Relaxed structures from a DFT study of interstitial K in BN (P63/mmc)

They can include metastable forms and reference structures, such as a clean host or a free molecule. Learned potentials proposed many of the starting structures, and made any amorphous part.

A periodic cell (B48KN48, net moment 1 μB), relaxed in DD-RSH-CAM:
97
Lattice="3.7508 -6.4965 6.5286 -7.5016 0 6.5286 -5.001 -8.662 0" pbc="T T T"
B -1.252 -5.054 1.723
N -3.749 -3.608 1.719
N -2.502 -5.781 1.796
B -3.752 -5.048 1.807
N -1.249 -3.611 1.789
B -2.501 -2.888 1.791
B -2.498 -7.221 1.887
N -5.002 -5.763 1.901
B 0.001 -2.889 1.87
N -2.5 -1.444 1.878
B -3.728 -9.395 2.121
N -6.264 -7.937 2.119
N -3.74 -7.942 2.115
B -5.006 -7.19 2.107
N 0.003 -1.461 2.12
B -1.273 -0.725 2.136
N 1.251 -5.049 4.667
B -5.001 -1.445 4.67
B -3.749 -12.269 4.82
N -2.497 -11.55 4.813
N -8.76 -9.382 4.825
B -8.755 -7.938 4.808
N 0.004 -7.214 4.775
B -0.001 -5.771 4.788
B -6.256 -3.617 4.761
N -5.006 -2.883 4.784
B -7.509 -10.105 4.943
B -2.496 -10.107 4.924
N -1.247 -9.38 4.888
B -1.247 -7.936 4.895
N -7.51 -7.22 4.937
B -7.506 -5.776 4.884
N -6.256 -5.054 4.897
N -1.246 -5.051 4.915
B -3.757 -3.606 4.899
B -1.25 -3.608 4.946
N -2.504 -2.886 4.946
N -4.996 -11.554 4.961
B -5.001 -10.109 5.013
N -6.255 -9.389 5.02
N -3.747 -9.387 5.011
B -6.258 -7.941 4.999
B -3.75 -7.939 5.013
N -5.004 -7.219 5.02
N -2.497 -7.215 4.976
B -5.006 -5.774 4.958
B -2.501 -5.771 4.955
N -3.754 -5.049 4.951
K 3.728 -6.493 6.529
N -3.749 -7.937 8.035
B -5.003 -7.217 8.039
N -5.005 -5.769 8.041
N -2.496 -5.769 8.037
B -3.751 -5.048 8.041
N -6.249 -12.271 8.112
B -7.502 -11.549 8.107
N -7.507 -10.105 8.134
N -4.998 -10.107 8.103
B -6.252 -9.387 8.095
B -3.745 -9.383 8.097
N -6.255 -7.943 8.073
N -1.242 -7.936 8.123
B -2.494 -7.216 8.058
B -1.243 -5.052 8.117
B -6.257 -5.049 8.125
N -3.756 -3.603 8.091
B -4.996 -11.55 8.159
N -2.496 -10.103 8.16
B -1.246 -9.38 8.174
B -7.505 -7.221 8.151
N -7.506 -5.777 8.16
N 0.008 -5.774 8.24
N -6.255 -3.607 8.236
B -5.003 -2.887 8.228
N -3.747 -12.273 8.277
B -2.496 -11.54 8.297
B -8.752 -9.385 8.256
N -8.756 -7.943 8.267
B 0.003 -7.219 8.255
B -3.753 -13.711 8.396
N -10.004 -10.107 8.376
B -7.479 -14.431 10.932
N -8.754 -13.696 10.934
B -3.748 -7.967 10.946
N -5.014 -7.214 10.922
B -5.024 -5.76 10.919
N -2.49 -7.219 10.95
N -6.252 -13.712 11.186
B -8.753 -12.267 11.182
B -5 -10.109 11.245
N -3.75 -9.393 11.154
B -6.255 -7.936 11.154
B -6.251 -12.269 11.267
N -7.504 -11.545 11.265
N -5.004 -11.548 11.337
B -7.5 -10.102 11.326
N -6.251 -9.376 11.25

A periodic cell (B48KN48, net moment 1 μB), relaxed in DD-RSH-CAM:
97
Lattice="3.7508 -6.4965 6.5286 -7.5016 0 6.5286 -5.001 -8.662 0" pbc="T T T"
N -2.496 -5.776 1.724
B -3.744 -5.047 1.75
B -1.247 -5.045 1.694
N -3.742 -3.605 1.699
B -2.505 -7.221 1.764
N -4.995 -5.764 1.841
N -1.24 -3.606 1.794
B -2.494 -2.874 1.799
N -3.751 -7.942 1.939
B 0.014 -2.878 1.862
N -2.496 -1.443 1.943
B -3.74 -9.4 1.969
B -5.007 -7.198 2.038
N 0.023 -1.46 2.12
N -6.252 -7.907 2.223
B -6.267 -9.397 2.381
N 1.264 -5.051 4.603
N 0.012 -7.215 4.655
B 0.006 -5.771 4.698
B -3.742 -12.268 4.798
N -2.492 -11.547 4.81
N -1.239 -9.378 4.829
B -1.239 -7.934 4.815
B -6.245 -3.603 4.786
N -4.997 -2.88 4.837
B -4.995 -1.439 4.788
B -2.491 -10.1 4.895
N -8.753 -9.38 4.928
B -8.749 -7.937 4.909
N -2.484 -7.212 4.926
B -7.498 -5.77 4.911
B -2.488 -5.768 4.917
N -1.232 -5.051 4.867
N -6.248 -5.042 4.909
N -3.741 -5.046 4.944
B -3.741 -3.602 4.921
B -1.238 -3.605 4.936
N -4.984 -11.553 4.96
B -7.491 -10.098 5.016
N -3.738 -9.381 5.006
B -3.738 -7.934 4.997
N -7.502 -7.213 5
N -4.99 -7.211 5.033
B -4.995 -5.767 4.965
N -2.49 -2.881 4.974
B -4.992 -10.104 5.053
B -6.245 -7.936 5.066
N -6.24 -9.38 5.154
K 2.924 -6.784 6.593
N -3.738 -7.936 8.042
B -4.995 -7.217 8.037
N -4.993 -5.768 8.046
B -7.491 -11.548 8.121
N -7.497 -10.104 8.119
N -4.99 -10.105 8.101
B -6.245 -9.384 8.075
B -3.739 -9.382 8.087
N -6.25 -7.938 8.054
B -7.503 -7.216 8.107
B -2.482 -7.216 8.083
N -7.498 -5.77 8.128
N -2.484 -5.77 8.088
B -6.248 -5.045 8.108
B -3.737 -5.048 8.065
N -3.742 -3.606 8.109
N -6.239 -12.27 8.154
B -4.987 -11.548 8.18
N -2.49 -10.101 8.152
B -8.749 -9.383 8.189
B -1.237 -9.38 8.174
N -8.754 -7.939 8.184
N -1.234 -7.936 8.156
B -1.229 -5.053 8.184
N -6.245 -3.605 8.207
B -4.994 -2.886 8.197
N -3.739 -12.264 8.304
B -2.491 -11.539 8.283
N -9.995 -10.106 8.283
B 0.019 -7.223 8.318
N 0.016 -5.77 8.338
B -3.734 -13.701 8.479
N -5.003 -7.222 10.752
B -3.738 -7.953 10.91
B -5.004 -5.756 10.858
B -6.253 -7.943 10.999
B -7.49 -14.429 11.131
N -8.751 -13.712 11.059
N -3.745 -9.377 11.138
N -2.501 -7.217 11.114
B -8.748 -12.266 11.238
B -4.997 -10.107 11.2
N -6.244 -9.379 11.156
N -6.253 -13.713 11.323
B -6.247 -12.267 11.326
N -7.498 -11.547 11.299
N -4.997 -11.542 11.347
B -7.495 -10.1 11.282

A periodic cell (B48KN48, charge -1, net moment 2 μB), relaxed in DD-RSH-CAM:
97
Lattice="3.7508 -6.4965 6.5286 -7.5016 0 6.5286 -5.001 -8.662 0" pbc="T T T"
B -1.253 -5.053 1.713
N -3.752 -3.609 1.718
N -2.501 -5.777 1.789
B -3.755 -5.047 1.802
N -1.25 -3.61 1.776
B -2.506 -2.886 1.787
B 0 -2.886 1.849
B -2.503 -7.219 1.868
N -5.002 -5.763 1.903
N -2.506 -1.448 1.878
B -3.733 -9.394 2.107
N -6.263 -7.935 2.123
N -3.736 -7.938 2.109
B -5.007 -7.192 2.11
N 0.006 -1.462 2.105
B -1.273 -0.731 2.107
N 1.246 -5.048 4.693
B -5.002 -1.442 4.664
B -3.753 -12.274 4.839
N -2.501 -11.549 4.826
N -8.761 -9.381 4.816
B -8.752 -7.933 4.799
N 0.001 -7.215 4.796
B 0.001 -5.77 4.812
B -6.255 -3.615 4.76
N -5.005 -2.883 4.779
B -7.511 -10.102 4.932
B -2.499 -10.109 4.936
N -1.249 -9.381 4.901
B -1.247 -7.936 4.911
N -7.506 -7.217 4.931
B -7.503 -5.775 4.884
N -6.253 -5.052 4.898
N -1.249 -5.052 4.93
B -3.757 -3.605 4.894
N -2.505 -2.885 4.941
N -5 -11.554 4.972
B -5.004 -10.109 5.018
N -6.258 -9.387 5.016
N -3.751 -9.388 5.037
B -6.257 -7.939 4.992
B -3.75 -7.941 5.028
N -5.003 -7.219 5.026
N -2.498 -7.216 4.995
B -5.006 -5.774 4.966
B -2.502 -5.772 4.965
N -3.754 -5.048 4.955
B -1.252 -3.608 4.951
K 3.72 -6.484 6.526
N -3.749 -7.937 8.029
B -5.002 -7.216 8.022
N -5.002 -5.769 8.006
N -2.494 -5.771 8.042
B -3.748 -5.048 8.035
N -6.247 -12.272 8.119
B -7.5 -11.549 8.104
N -7.503 -10.105 8.122
N -4.998 -10.108 8.101
B -6.25 -9.385 8.087
B -3.746 -9.382 8.092
N -6.254 -7.941 8.053
N -1.246 -7.94 8.131
B -7.505 -7.22 8.134
B -2.495 -7.218 8.066
N -7.503 -5.775 8.145
B -1.242 -5.055 8.13
B -6.252 -5.049 8.109
N -3.752 -3.603 8.08
B -4.995 -11.552 8.166
N -2.499 -10.104 8.161
B -8.753 -9.386 8.234
B -1.249 -9.382 8.175
N -8.754 -7.942 8.246
N -6.251 -3.607 8.219
B -5 -2.884 8.209
N -3.747 -12.273 8.285
B -2.497 -11.54 8.302
N -10 -10.108 8.349
B 0 -7.224 8.265
N 0.008 -5.776 8.25
B -3.752 -13.713 8.405
N -8.757 -13.695 10.938
B -3.748 -7.965 10.949
N -5.017 -7.221 10.928
N -2.492 -7.221 10.949
B -5.019 -5.761 10.92
B -7.48 -14.423 10.959
N -6.245 -13.708 11.185
B -8.751 -12.273 11.199
N -3.75 -9.394 11.156
B -6.247 -7.938 11.176
B -6.246 -12.269 11.271
N -7.502 -11.547 11.277
N -4.999 -11.547 11.339
B -7.498 -10.105 11.336
B -4.998 -10.11 11.252
N -6.251 -9.381 11.261

A periodic cell (B48KN48, charge -3), relaxed in DD-RSH-CAM:
97
Lattice="3.7508 -6.4965 6.5286 -7.5016 0 6.5286 -5.001 -8.662 0" pbc="T T T"
B -1.255 -5.052 1.706
N -3.758 -3.608 1.726
B -2.512 -7.222 1.834
N -2.502 -5.775 1.783
B -3.761 -5.044 1.812
N -1.252 -3.612 1.766
B -2.511 -2.885 1.789
B -0.003 -2.875 1.811
N -5.004 -5.759 1.917
N -2.511 -1.451 1.89
B -3.735 -9.394 2.129
N -6.257 -7.938 2.131
N -3.73 -7.94 2.112
B -5.009 -7.192 2.098
N 0.01 -1.464 2.109
B -1.275 -0.73 2.099
N 1.248 -5.05 4.725
B -6.254 -3.622 4.725
B -5.005 -1.439 4.66
N -8.762 -9.379 4.807
B -8.747 -7.929 4.774
N -0.004 -7.214 4.826
B 0.003 -5.77 4.846
N -5.006 -2.882 4.76
B -3.753 -12.276 4.874
N -2.504 -11.548 4.856
B -7.512 -10.099 4.93
N -1.254 -9.381 4.924
B -1.248 -7.935 4.939
N -7.503 -7.218 4.914
B -7.497 -5.777 4.874
N -6.25 -5.055 4.886
B -3.76 -3.605 4.874
N -2.507 -2.883 4.939
N -5.003 -11.555 5.003
B -5.008 -10.109 5.05
B -2.504 -10.109 4.966
N -6.259 -9.389 5.027
B -6.255 -7.939 4.975
N -5.003 -7.222 5.035
N -2.502 -7.213 5.029
B -5.006 -5.777 4.967
B -2.504 -5.771 4.983
N -1.25 -5.05 4.957
N -3.755 -5.048 4.952
B -1.256 -3.607 4.966
N -3.756 -9.388 5.097
B -3.754 -7.942 5.061
K 3.724 -6.49 6.528
N -4.997 -5.769 7.948
N -6.252 -7.944 8.019
N -3.749 -7.935 8.02
B -4.999 -7.215 7.988
N -2.494 -5.769 8.034
B -3.745 -5.048 8.006
N -6.245 -12.274 8.121
B -7.496 -11.551 8.089
N -7.502 -10.107 8.095
N -4.997 -10.109 8.103
B -6.248 -9.387 8.069
B -3.746 -9.379 8.089
N -1.249 -7.939 8.147
B -7.504 -7.222 8.105
B -2.498 -7.218 8.083
N -7.498 -5.775 8.122
B -1.241 -5.059 8.133
B -6.247 -5.047 8.08
N -3.75 -3.602 8.052
B -4.992 -11.552 8.186
N -2.503 -10.101 8.172
B -8.754 -9.387 8.2
B -1.255 -9.379 8.184
N -8.749 -7.943 8.215
N -6.249 -3.609 8.191
B -5 -2.881 8.175
N -3.746 -12.274 8.302
B -2.498 -11.534 8.335
N -10.001 -10.107 8.318
B -0.006 -7.227 8.29
N 0.009 -5.778 8.259
B -3.749 -13.717 8.405
N -8.762 -13.692 10.938
N -5.023 -7.217 10.925
N -2.496 -7.217 10.938
B -5.016 -5.761 10.903
B -7.477 -14.424 10.969
B -3.743 -7.964 10.957
N -3.748 -9.397 11.139
N -6.241 -13.704 11.174
B -8.749 -12.282 11.239
B -4.991 -10.113 11.24
B -6.238 -7.935 11.209
B -6.24 -12.27 11.268
N -7.5 -11.546 11.288
N -4.993 -11.548 11.33
B -7.496 -10.105 11.343
N -6.251 -9.382 11.266

A periodic cell (B48KN48, charge -2, net moment 1 μB), relaxed in DD-RSH-CAM:
97
Lattice="3.7508 -6.4965 6.5286 -7.5016 0 6.5286 -5.001 -8.662 0" pbc="T T T"
B -1.254 -5.055 1.711
N -3.749 -3.603 1.722
B -2.508 -7.22 1.849
N -2.504 -5.779 1.786
B -3.756 -5.04 1.817
N -1.249 -3.616 1.774
B -2.501 -2.884 1.781
B 0 -2.879 1.826
N -5.003 -5.75 1.917
N -2.5 -1.445 1.884
B -3.733 -9.391 2.108
N -6.258 -7.938 2.13
N -3.74 -7.943 2.094
B -5.005 -7.183 2.068
N 0.007 -1.465 2.112
B -1.269 -0.724 2.136
N 1.248 -5.046 4.709
B -6.254 -3.623 4.73
B -5.008 -1.442 4.673
N -2.501 -11.546 4.845
N -8.763 -9.381 4.823
B -8.752 -7.932 4.795
N 0.001 -7.212 4.802
B 0.005 -5.766 4.826
N -5.006 -2.882 4.771
B -3.751 -12.274 4.864
B -7.514 -10.103 4.945
N -1.25 -9.379 4.909
B -1.244 -7.933 4.916
N -7.505 -7.219 4.925
B -7.5 -5.778 4.881
N -6.251 -5.057 4.887
N -1.249 -5.05 4.942
N -3.754 -5.049 4.949
B -3.761 -3.607 4.885
N -2.507 -2.884 4.947
N -5.001 -11.555 4.997
B -5.006 -10.11 5.044
B -2.5 -10.109 4.951
N -6.26 -9.391 5.031
B -6.258 -7.943 4.979
B -3.752 -7.942 5.025
N -5.004 -7.223 5.015
N -2.499 -7.216 4.995
B -5.007 -5.778 4.957
B -2.502 -5.771 4.968
B -1.254 -3.607 4.962
N -3.753 -9.389 5.058
K 3.679 -6.499 6.512
N -6.256 -7.946 8.044
N -3.748 -7.936 8.028
B -5.001 -7.219 8.012
N -5.002 -5.773 7.973
N -2.494 -5.77 8.032
B -3.749 -5.053 8.016
N -6.246 -12.274 8.122
B -7.5 -11.555 8.101
N -7.505 -10.11 8.115
N -4.998 -10.109 8.105
B -6.251 -9.389 8.083
B -3.745 -9.379 8.094
N -1.242 -7.934 8.138
B -7.506 -7.225 8.121
B -2.494 -7.216 8.076
N -7.504 -5.781 8.133
B -6.251 -5.052 8.093
B -1.242 -5.057 8.13
N -3.753 -3.607 8.065
B -4.992 -11.551 8.18
N -2.497 -10.095 8.168
B -8.756 -9.39 8.22
B -1.247 -9.375 8.177
N -8.757 -7.947 8.23
N -6.253 -3.614 8.203
B -5.003 -2.889 8.191
N -3.744 -12.271 8.297
B -2.496 -11.528 8.331
N -10.004 -10.112 8.332
B 0.004 -7.219 8.277
N 0.011 -5.774 8.255
B -3.745 -13.71 8.401
N -8.757 -13.69 10.943
N -5.018 -7.217 10.916
N -2.495 -7.216 10.949
B -5.017 -5.757 10.896
B -7.481 -14.42 10.963
B -3.748 -7.966 10.966
N -3.746 -9.398 11.137
N -6.243 -13.704 11.192
B -8.748 -12.278 11.23
B -4.993 -10.112 11.237
B -6.239 -7.935 11.187
B -6.243 -12.268 11.282
N -7.499 -11.543 11.289
N -4.995 -11.547 11.337
B -7.495 -10.102 11.341
N -6.247 -9.38 11.261
